Zr4Pd2Bi3Sb3 (Fmm2)

This crystal was derived from Zr2PdSb3 (P-4m2) by replacing 50% of the Sb by Bi in an ordered pattern.

The geometry is from r2SCAN (our DFT code, 500 eV cutoff) under symmetry constraints. Single-point runs followed with the hybrid HSE06 (our DFT code). Values from PBEsol (our DFT code) and the machine-learned potential PET-OMat-S follow a separate relaxation.

Computing times, on virtual CPUs of a shared AMD EPYC server
Method | k-points | One run
r2SCAN (our DFT code) | 6×6×6 | 2.5 min on 2 CPUs
r2SCAN (GPAW) | 6×6×6 | not given
PBEsol (our DFT code) | 6×6×6 | 3 min on 1 CPU
HSE06 (our DFT code) | 6×6×6 | 4.4 min on 12 CPUs
PET-OMat-S | n/a | under 1 s on 1 CPU
One run is the wall time to compute the 12-atom cell from scratch, at fixed geometry with those k-points, plus any analysis of its bands, orbitals and charges, which differs between methods.

HSE06 tends to make a metal's bands too wide and its moments too large, so a GGA is often nearer to measurement. The density of states is a broadened average over interpolated bands, and can be 20% or more from the value at the Fermi level itself.

The crystal is orthorhombic (Fmm2). Its primitive cell in POSCAR format:
Zr4Pd2Bi3Sb3
1.0
-4.0463 4.0066 0
-4.0463 -4.0066 0
4.0463 0 8.6901
Zr Pd Bi Sb
4 2 3 3
Direct
0.3811 0.8811 0.2621
0.8841 0.3841 0.2682
0.1175 0.1175 0.735
0.6175 0.6175 0.735
0.999 0.9976 0.9966
0.4976 0.499 0.9966
0.9992 0.4992 0.0016
0.5025 0.0025 0.0016
0.5616 0.0616 0.6232
0.0631 0.5631 0.6262
0.9385 0.9385 0.3769
0.4385 0.4385 0.3769

At 0 K, PET-OMat-S finds no imaginary vibration in a supercell of 48 atoms.

Formation energy (eV/atom): r2SCAN gives −0.509, PBEsol gives −0.494, PET-OMat-S gives −0.435
Volume per atom (Å³): r2SCAN gives 23.48, PBEsol gives 22.71, PET-OMat-S gives 23.77
Bulk modulus (GPa): PET-OMat-S gives 91
Density of states within 0.4 eV of E_F (states/eV per atom): r2SCAN gives 0.53, HSE06 gives 0.44, PBEsol gives 0.59

It has no band gap in r2SCAN. It has none in HSE06 either.